Relaxed structures from a DFT study of Hf on Si's site in Si (Fd-3m)

They can include metastable forms and reference structures, such as a clean host or a free molecule. Learned potentials proposed many of the starting structures, and made any amorphous part.

A periodic cell (HfSi53, charge +2), relaxed in HSE06:
54
Lattice="8.1665 -8.1665 0 8.1665 0 8.1665 0 -8.1665 8.1665" pbc="T T T"
Hf 8.846 -7.495 1.529
Si 4.764 -3.398 2.105
Si 7.072 -5.708 2.171
Si 2.467 -1.104 2.18
Si 8.848 -10.275 3.374
Si 6.06 -7.483 3.373
Si 3.371 -4.795 3.405
Si 7.527 -8.807 4.683
Si 10.171 -6.166 4.679
Si 4.717 -6.116 4.812
Si 2.052 -3.451 4.815
Si 7.481 -3.356 4.81
Si 4.816 -0.686 4.814
Si 6.139 -10.193 6.018
Si 11.579 -10.214 6.117
Si 8.85 -7.486 6.098
Si 6.12 -4.756 6.117
Si 8.851 -12.991 6.184
Si 3.342 -7.479 6.184
Si 7.522 -11.496 7.404
Si 4.836 -8.811 7.404
Si 10.212 -8.845 7.447
Si 12.866 -6.154 7.406
Si 7.49 -6.123 7.446
Si 10.179 -3.473 7.402
Si 4.766 -3.403 7.477
Si 1.933 -6.231 7.637
Si 7.594 -0.582 7.629
Si 5.997 -12.795 8.629
Si 3.534 -10.336 8.624
Si 11.559 -12.941 8.803
Si 8.851 -10.183 8.827
Si 14.304 -10.199 8.806
Si 6.153 -7.484 8.827
Si 11.548 -7.484 8.827
Si 8.85 -4.787 8.827
Si 10.233 -11.541 10.152
Si 12.909 -8.862 10.153
Si 7.508 -8.827 10.191
Si 4.792 -6.105 10.151
Si 10.192 -6.143 10.193
Si 7.471 -3.428 10.154
Si 11.638 -15.654 11.535
Si 8.852 -12.868 11.532
Si 14.313 -12.951 11.56
Si 6.161 -10.174 11.572
Si 11.553 -10.186 11.559
Si 8.848 -7.485 11.586
Si 12.932 -11.57 12.856
Si 10.207 -8.838 12.939
Si 7.495 -6.129 12.94
Si 11.556 -12.948 14.183
Si 14.357 -15.654 14.349
Si 8.849 -10.149 14.342

A periodic cell (HfSi53, charge +1, net moment 1 μB), relaxed in HSE06:
54
Lattice="8.1665 -8.1665 0 8.1665 0 8.1665 0 -8.1665 8.1665" pbc="T T T"
Hf 8.489 -7.84 1.3
Si 4.767 -3.399 2.055
Si 7.265 -5.772 2.192
Si 2.393 -0.9 2.187
Si 8.888 -10.244 3.412
Si 6.085 -7.442 3.414
Si 3.391 -4.773 3.397
Si 7.532 -8.799 4.713
Si 10.212 -6.123 4.736
Si 4.699 -6.117 4.823
Si 2.048 -3.465 4.823
Si 7.483 -3.379 4.771
Si 4.789 -0.682 4.772
Si 6.152 -10.179 6.055
Si 11.576 -10.208 6.116
Si 8.867 -7.465 6.116
Si 6.123 -4.756 6.117
Si 8.846 -13.008 6.196
Si 3.322 -7.483 6.197
Si 7.475 -0.698 7.331
Si 7.513 -11.521 7.432
Si 4.81 -8.819 7.432
Si 12.914 -6.129 7.439
Si 10.207 -3.422 7.438
Si 10.22 -8.84 7.462
Si 7.493 -6.113 7.463
Si 4.721 -3.444 7.477
Si 1.834 -6.327 7.671
Si 6.06 -12.839 8.73
Si 3.494 -10.274 8.729
Si 11.5 -12.999 8.804
Si 8.857 -10.187 8.832
Si 14.293 -10.207 8.761
Si 6.145 -7.476 8.832
Si 11.57 -7.47 8.824
Si 8.862 -4.762 8.824
Si 12.962 -8.823 10.149
Si 7.509 -3.372 10.149
Si 10.245 -11.539 10.162
Si 7.501 -8.832 10.187
Si 4.792 -6.089 10.162
Si 10.208 -6.124 10.189
Si 14.318 -12.897 11.535
Si 11.604 -10.18 11.535
Si 11.658 -15.601 11.59
Si 8.902 -12.843 11.591
Si 6.145 -10.188 11.553
Si 8.853 -7.479 11.559
Si 12.949 -11.55 12.886
Si 10.235 -8.832 12.897
Si 7.499 -6.099 12.897
Si 14.291 -15.622 14.246
Si 11.584 -12.919 14.243
Si 8.882 -10.213 14.243

A periodic cell (HfSi53), relaxed in HSE06:
54
Lattice="8.1665 -8.1665 0 8.1665 0 8.1665 0 -8.1665 8.1665" pbc="T T T"
Hf 8.384 -7.953 1.215
Si 4.768 -3.4 2.034
Si 7.401 -5.832 2.145
Si 2.338 -0.77 2.145
Si 8.917 -10.215 3.41
Si 6.118 -7.413 3.41
Si 3.402 -4.764 3.404
Si 7.532 -8.8 4.713
Si 4.704 -6.131 4.811
Si 10.227 -6.107 4.757
Si 2.034 -3.462 4.813
Si 7.489 -3.386 4.768
Si 4.781 -0.677 4.767
Si 6.157 -10.174 6.071
Si 11.569 -10.21 6.117
Si 8.869 -7.463 6.121
Si 6.121 -4.764 6.117
Si 8.855 -13.011 6.204
Si 3.32 -7.474 6.203
Si 7.423 -0.744 7.242
Si 7.506 -11.537 7.441
Si 4.793 -8.825 7.441
Si 10.22 -8.839 7.471
Si 7.493 -6.112 7.471
Si 12.94 -6.114 7.46
Si 4.7 -3.466 7.473
Si 10.221 -3.395 7.46
Si 1.796 -6.364 7.676
Si 14.276 -10.222 8.741
Si 11.473 -13.025 8.802
Si 6.09 -12.857 8.791
Si 3.479 -10.245 8.791
Si 8.855 -10.195 8.837
Si 6.138 -7.478 8.837
Si 11.581 -7.466 8.827
Si 8.866 -4.751 8.828
Si 10.245 -11.548 10.17
Si 7.497 -8.836 10.194
Si 12.985 -8.812 10.151
Si 4.783 -6.088 10.169
Si 10.216 -6.116 10.191
Si 7.518 -3.347 10.15
Si 14.321 -12.884 11.525
Si 11.615 -10.177 11.526
Si 11.664 -15.595 11.621
Si 8.906 -12.836 11.622
Si 6.137 -10.196 11.561
Si 8.856 -7.476 11.559
Si 12.955 -11.544 12.892
Si 10.245 -8.831 12.893
Si 7.5 -6.087 12.892
Si 14.27 -15.611 14.224
Si 8.891 -10.23 14.224
Si 11.595 -12.906 14.272

A periodic cell (HfSi53, charge -2), relaxed in HSE06:
54
Lattice="8.1665 -8.1665 0 8.1665 0 8.1665 0 -8.1665 8.1665" pbc="T T T"
Si 7.488 -6.205 1.982
Si 4.734 -3.444 2.038
Si 1.977 -0.659 2.015
Si 6.101 -7.432 3.448
Si 3.371 -4.798 3.432
Si 8.908 -10.231 3.455
Si 7.47 -8.862 4.741
Si 10.201 -6.177 4.701
Si 4.666 -6.168 4.844
Si 2.008 -3.498 4.844
Si 7.442 -3.372 4.842
Si 4.835 -0.762 4.845
Si 6.096 -10.224 6.112
Si 8.834 -7.502 6.105
Si 8.798 -13.081 6.182
Si 11.564 -10.261 6.167
Si 3.238 -7.527 6.192
Si 6.077 -4.785 6.164
Si 7.452 -11.619 7.445
Si 12.936 -6.121 7.43
Si 10.205 -3.393 7.442
Si 4.699 -8.874 7.46
Si 10.192 -8.854 7.478
Si 1.447 -6.705 7.545
Si 7.474 -6.148 7.486
Si 7.779 -0.375 7.469
Si 4.868 -3.31 7.553
Si 11.514 -12.923 8.602
Si 8.801 -10.234 8.809
Si 14.5 -10.001 8.766
Si 6.08 -7.528 8.83
Si 11.581 -7.482 8.822
Si 8.846 -4.755 8.827
Si 6.113 -12.957 8.87
Si 3.373 -10.223 8.887
Hf 10.104 -14.405 10.07
Si 10.197 -11.527 10.116
Si 7.458 -8.87 10.172
Si 13 -8.812 10.168
Si 4.76 -6.158 10.155
Si 10.191 -6.144 10.185
Si 7.52 -3.332 10.171
Si 14.267 -12.903 11.464
Si 11.593 -10.215 11.47
Si 11.71 -15.79 11.642
Si 8.734 -12.785 11.575
Si 6.124 -10.25 11.556
Si 8.819 -7.508 11.552
Si 10.229 -8.892 12.848
Si 7.432 -6.097 12.841
Si 12.917 -11.573 12.859
Si 11.545 -12.941 14.231
Si 14.342 -15.652 14.277
Si 8.845 -10.156 14.285

A periodic cell (HfSi53, charge -1, net moment 1 μB), relaxed in HSE06:
54
Lattice="8.1665 -8.1665 0 8.1665 0 8.1665 0 -8.1665 8.1665" pbc="T T T"
Si 7.458 -6.175 2.008
Si 4.721 -3.449 2.043
Si 1.998 -0.704 2.02
Si 3.367 -4.8 3.438
Si 8.896 -10.236 3.472
Si 6.097 -7.436 3.469
Si 10.199 -6.145 4.729
Si 7.476 -8.855 4.758
Si 7.422 -3.369 4.825
Si 4.809 -0.756 4.825
Si 4.654 -6.166 4.854
Si 2.002 -3.513 4.855
Si 6.112 -10.217 6.128
Si 8.836 -7.496 6.121
Si 8.774 -13.098 6.182
Si 11.558 -10.262 6.157
Si 3.23 -7.553 6.182
Si 6.072 -4.778 6.156
Si 12.932 -6.13 7.438
Si 10.203 -3.401 7.44
Si 7.755 -0.406 7.402
Si 7.458 -11.621 7.464
Si 4.705 -8.872 7.468
Si 10.205 -8.858 7.479
Si 1.403 -6.757 7.505
Si 7.472 -6.129 7.483
Si 4.889 -3.281 7.54
Si 11.579 -12.907 8.638
Si 8.816 -10.235 8.817
Si 14.513 -9.986 8.782
Si 6.092 -7.516 8.823
Si 11.578 -7.482 8.827
Si 8.849 -4.754 8.827
Si 6.097 -12.95 8.868
Si 3.382 -10.236 8.872
Hf 10.067 -14.438 10.011
Si 10.222 -11.545 10.149
Si 7.46 -8.872 10.173
Si 13.001 -8.801 10.168
Si 4.777 -6.117 10.161
Si 10.197 -6.135 10.182
Si 7.53 -3.331 10.169
Si 14.284 -12.886 11.482
Si 6.105 -10.241 11.543
Si 11.611 -10.21 11.482
Si 8.825 -7.507 11.533
Si 11.687 -15.752 11.625
Si 8.754 -12.813 11.606
Si 10.22 -8.898 12.831
Si 7.434 -6.11 12.828
Si 12.936 -11.559 12.876
Si 11.57 -12.928 14.241
Si 14.316 -15.647 14.252
Si 8.851 -10.182 14.258

A periodic cell (HfSi53, charge +2), relaxed in DD-RSH-CAM:
54
Lattice="8.1665 -8.1665 0 8.1665 0 8.1665 0 -8.1665 8.1665" pbc="T T T"
Hf 8.846 -7.496 1.551
Si 4.764 -3.398 2.103
Si 7.064 -5.701 2.174
Si 2.475 -1.112 2.184
Si 8.848 -10.276 3.374
Si 6.059 -7.483 3.373
Si 3.371 -4.795 3.404
Si 7.528 -8.805 4.681
Si 10.169 -6.168 4.677
Si 4.716 -6.116 4.813
Si 2.052 -3.453 4.815
Si 7.481 -3.354 4.811
Si 4.818 -0.686 4.815
Si 6.14 -10.192 6.016
Si 11.579 -10.214 6.117
Si 8.85 -7.486 6.099
Si 6.12 -4.756 6.116
Si 8.851 -12.993 6.185
Si 3.34 -7.479 6.185
Si 7.524 -11.495 7.402
Si 4.836 -8.809 7.402
Si 10.212 -8.846 7.447
Si 12.865 -6.156 7.404
Si 7.49 -6.123 7.446
Si 10.177 -3.474 7.399
Si 4.766 -3.402 7.478
Si 1.925 -6.24 7.64
Si 7.602 -0.574 7.631
Si 5.994 -12.791 8.624
Si 3.537 -10.339 8.62
Si 11.555 -12.945 8.799
Si 8.852 -10.183 8.828
Si 14.308 -10.196 8.802
Si 6.153 -7.483 8.827
Si 11.548 -7.485 8.827
Si 8.849 -4.787 8.828
Si 4.791 -6.103 10.149
Si 10.234 -11.542 10.151
Si 12.91 -8.863 10.152
Si 7.508 -8.827 10.191
Si 10.191 -6.144 10.192
Si 7.47 -3.427 10.153
Si 11.639 -15.654 11.534
Si 8.852 -12.867 11.532
Si 14.313 -12.951 11.56
Si 6.162 -10.173 11.571
Si 11.554 -10.187 11.559
Si 8.849 -7.485 11.586
Si 12.932 -11.57 12.857
Si 10.208 -8.838 12.938
Si 7.495 -6.129 12.94
Si 11.555 -12.95 14.181
Si 14.359 -15.655 14.35
Si 8.849 -10.147 14.343

A periodic cell (HfSi53, charge +1, net moment 1 μB), relaxed in DD-RSH-CAM:
54
Lattice="8.1665 -8.1665 0 8.1665 0 8.1665 0 -8.1665 8.1665" pbc="T T T"
Hf 8.475 -7.855 1.315
Si 4.767 -3.399 2.054
Si 7.266 -5.767 2.193
Si 2.399 -0.9 2.188
Si 8.89 -10.244 3.412
Si 6.086 -7.439 3.414
Si 3.391 -4.773 3.397
Si 7.532 -8.799 4.711
Si 10.213 -6.123 4.736
Si 4.698 -6.117 4.824
Si 2.048 -3.467 4.825
Si 7.483 -3.378 4.772
Si 4.79 -0.682 4.772
Si 6.153 -10.178 6.054
Si 11.577 -10.208 6.116
Si 8.867 -7.466 6.115
Si 6.123 -4.756 6.117
Si 8.85 -13.012 6.2
Si 3.318 -7.479 6.201
Si 7.477 -0.696 7.325
Si 7.515 -11.521 7.43
Si 4.81 -8.817 7.429
Si 12.914 -6.129 7.439
Si 10.207 -3.422 7.438
Si 10.22 -8.84 7.462
Si 7.493 -6.113 7.462
Si 4.72 -3.444 7.479
Si 1.821 -6.339 7.68
Si 6.06 -12.838 8.728
Si 3.495 -10.274 8.727
Si 11.494 -13.004 8.798
Si 8.857 -10.188 8.832
Si 14.295 -10.205 8.758
Si 6.145 -7.475 8.832
Si 11.571 -7.471 8.824
Si 8.862 -4.761 8.824
Si 12.964 -8.822 10.149
Si 7.509 -3.369 10.149
Si 10.248 -11.54 10.159
Si 7.501 -8.832 10.187
Si 4.792 -6.086 10.159
Si 10.208 -6.124 10.188
Si 14.318 -12.896 11.534
Si 11.604 -10.18 11.534
Si 11.66 -15.599 11.591
Si 8.905 -12.841 11.592
Si 6.145 -10.188 11.552
Si 8.853 -7.48 11.559
Si 12.949 -11.55 12.886
Si 10.237 -8.83 12.897
Si 7.501 -6.097 12.897
Si 14.29 -15.62 14.244
Si 11.584 -12.919 14.244
Si 8.885 -10.214 14.241

A periodic cell (HfSi53), relaxed in DD-RSH-CAM:
54
Lattice="8.1665 -8.1665 0 8.1665 0 8.1665 0 -8.1665 8.1665" pbc="T T T"
Hf 8.371 -7.966 1.231
Si 4.768 -3.4 2.035
Si 7.399 -5.825 2.147
Si 2.345 -0.772 2.147
Si 8.917 -10.215 3.41
Si 6.118 -7.413 3.41
Si 3.401 -4.764 3.404
Si 7.533 -8.799 4.712
Si 4.703 -6.132 4.812
Si 10.226 -6.108 4.757
Si 2.034 -3.463 4.813
Si 7.489 -3.385 4.769
Si 4.781 -0.677 4.768
Si 6.158 -10.173 6.069
Si 11.569 -10.21 6.117
Si 8.869 -7.463 6.122
Si 6.121 -4.764 6.117
Si 8.858 -13.014 6.207
Si 3.317 -7.471 6.207
Si 7.425 -0.742 7.238
Si 7.508 -11.537 7.439
Si 4.794 -8.823 7.438
Si 10.22 -8.839 7.47
Si 7.493 -6.112 7.471
Si 12.939 -6.115 7.459
Si 4.7 -3.466 7.473
Si 10.22 -3.396 7.459
Si 1.785 -6.375 7.682
Si 14.277 -10.221 8.739
Si 11.469 -13.029 8.796
Si 6.088 -12.855 8.787
Si 3.481 -10.246 8.787
Si 8.855 -10.195 8.838
Si 6.138 -7.478 8.838
Si 11.581 -7.466 8.828
Si 8.866 -4.751 8.828
Si 12.987 -8.812 10.149
Si 7.519 -3.346 10.149
Si 10.248 -11.549 10.167
Si 7.497 -8.836 10.194
Si 4.782 -6.085 10.166
Si 10.216 -6.116 10.191
Si 14.321 -12.884 11.524
Si 11.616 -10.177 11.525
Si 11.666 -15.592 11.622
Si 8.909 -12.834 11.624
Si 6.137 -10.196 11.561
Si 8.856 -7.476 11.56
Si 12.955 -11.544 12.891
Si 10.248 -8.829 12.892
Si 7.502 -6.085 12.892
Si 14.27 -15.608 14.222
Si 8.893 -10.23 14.222
Si 11.596 -12.905 14.271

A periodic cell (HfSi53, charge -2), relaxed in DD-RSH-CAM:
54
Lattice="8.1665 -8.1665 0 8.1665 0 8.1665 0 -8.1665 8.1665" pbc="T T T"
Si 7.484 -6.205 1.979
Si 4.733 -3.445 2.037
Si 1.974 -0.664 2.011
Si 6.101 -7.432 3.45
Si 3.37 -4.8 3.431
Si 8.907 -10.233 3.457
Si 7.47 -8.861 4.743
Si 10.202 -6.174 4.705
Si 4.665 -6.169 4.844
Si 2.008 -3.5 4.844
Si 7.439 -3.369 4.846
Si 4.837 -0.764 4.847
Si 6.097 -10.224 6.113
Si 8.834 -7.501 6.107
Si 8.797 -13.083 6.183
Si 11.561 -10.261 6.166
Si 3.236 -7.527 6.193
Si 6.076 -4.787 6.163
Si 7.453 -11.618 7.445
Si 12.935 -6.123 7.428
Si 10.203 -3.394 7.44
Si 4.7 -8.872 7.459
Si 10.192 -8.854 7.478
Si 1.446 -6.705 7.544
Si 7.474 -6.148 7.486
Si 4.872 -3.306 7.549
Si 7.782 -0.372 7.473
Si 11.517 -12.924 8.591
Si 8.803 -10.235 8.811
Si 14.502 -9.999 8.765
Si 6.079 -7.526 8.831
Si 11.581 -7.482 8.823
Si 8.846 -4.755 8.828
Si 6.111 -12.956 8.867
Si 3.373 -10.225 8.884
Hf 10.107 -14.403 10.076
Si 10.201 -11.532 10.114
Si 7.459 -8.87 10.171
Si 13 -8.812 10.168
Si 4.759 -6.154 10.154
Si 10.19 -6.145 10.184
Si 7.52 -3.331 10.17
Si 14.267 -12.901 11.464
Si 11.594 -10.216 11.469
Si 11.71 -15.791 11.644
Si 8.732 -12.784 11.581
Si 6.124 -10.249 11.554
Si 8.819 -7.509 11.554
Si 10.23 -8.893 12.846
Si 7.432 -6.097 12.839
Si 12.917 -11.572 12.858
Si 11.547 -12.939 14.231
Si 14.345 -15.652 14.279
Si 8.845 -10.154 14.287

A periodic cell (HfSi53, charge -1, net moment 1 μB), relaxed in DD-RSH-CAM:
54
Lattice="8.1665 -8.1665 0 8.1665 0 8.1665 0 -8.1665 8.1665" pbc="T T T"
Si 7.455 -6.175 2.005
Si 4.72 -3.449 2.042
Si 1.997 -0.709 2.018
Si 3.366 -4.801 3.438
Si 8.896 -10.237 3.475
Si 6.096 -7.436 3.47
Si 10.2 -6.144 4.73
Si 7.477 -8.854 4.759
Si 7.419 -3.366 4.828
Si 4.812 -0.759 4.828
Si 4.652 -6.167 4.854
Si 2.001 -3.515 4.856
Si 6.111 -10.217 6.128
Si 8.836 -7.495 6.122
Si 8.775 -13.1 6.183
Si 11.555 -10.262 6.157
Si 3.228 -7.553 6.183
Si 6.072 -4.78 6.156
Si 12.931 -6.132 7.436
Si 10.201 -3.402 7.438
Si 7.758 -0.403 7.408
Si 7.459 -11.62 7.463
Si 4.706 -8.87 7.466
Si 10.204 -8.857 7.479
Si 1.404 -6.756 7.505
Si 7.472 -6.13 7.483
Si 4.892 -3.278 7.536
Si 11.579 -12.908 8.626
Si 8.817 -10.236 8.818
Si 14.514 -9.985 8.781
Si 6.091 -7.515 8.824
Si 11.578 -7.482 8.827
Si 8.848 -4.754 8.828
Si 6.095 -12.95 8.864
Si 3.382 -10.238 8.869
Hf 10.07 -14.434 10.02
Si 10.225 -11.548 10.147
Si 7.461 -8.871 10.172
Si 13.002 -8.801 10.168
Si 4.774 -6.114 10.159
Si 10.196 -6.136 10.182
Si 7.53 -3.33 10.168
Si 14.283 -12.886 11.481
Si 6.105 -10.24 11.541
Si 11.611 -10.211 11.48
Si 8.825 -7.507 11.535
Si 11.689 -15.754 11.628
Si 8.752 -12.811 11.609
Si 10.221 -8.898 12.831
Si 7.434 -6.109 12.827
Si 12.936 -11.559 12.874
Si 11.571 -12.927 14.241
Si 14.319 -15.647 14.255
Si 8.85 -10.18 14.261
